Computed properties of Au7In2Ga2 (C2/m)

The starting structure is a calculated one from the Alexandria database (agm005571119).

PBEsol: plane-wave DFT (our DFT code), gave the structure
HSE06: hybrid DFT (our DFT code), relaxed for itself
PET-OMAD-S: machine-learned potential, relaxed for itself

Computing times, on virtual CPUs of a shared AMD EPYC server
Method | k-points | One run
PBEsol (our DFT code) | 5×5×8 | 1.8 min on 1 CPU
r2SCAN (GPAW) | 5×5×8 | not given
MGGAC (VASP) | 5×5×8 | not given
HSE06 (our DFT code) | 5×5×8 | 2.3 min on 12 CPUs
PET-OMAD-S | n/a | under 1 s on 1 CPU
One run is the wall time to compute the 11-atom cell from scratch, at fixed geometry with those k-points, plus any analysis of its bands, orbitals and charges, which differs between methods.

HSE06 tends to make a metal's bands too wide and its moments too large, so a GGA is often nearer to measurement. The density of states is a broadened average over interpolated bands, and can be 20% or more from the value at the Fermi level itself.

The crystal is monoclinic, C2/m (No. 12), with a = 12.027 Å, b = 8.861 Å, c = 4.220 Å, β = 108.4°. Its sites are Ga 4i (0.2854, 0, 0.039); In 4h (0, 0.216, 1/2); Au 2a (0, 0, 0), 4i (0.5840, 0, 0.336), 8j (0.1715, 0.221, 0.175).

At 0 K, PBEsol finds no imaginary vibration at the zone centre.

Property | PBEsol | HSE06 | PET-OMAD-S
Formation energy (eV/atom) | −0.147 | −0.150 | −0.136
Volume per atom (Å³) | 19.39 | 19.99 | 19.29
Bulk modulus (GPa) | 102 | n/a | 95
Density of states within 0.4 eV of E_F (states/eV per atom) | 0.28 | 0.24 | n/a
Shear modulus (GPa) | 19 | n/a | 14
Debye temperature from elasticity (K) | 150 | n/a | 127
Highest phonon at Γ (cm⁻¹) | 195 | n/a | 190

It has no band gap in PBEsol. It has none in HSE06 either.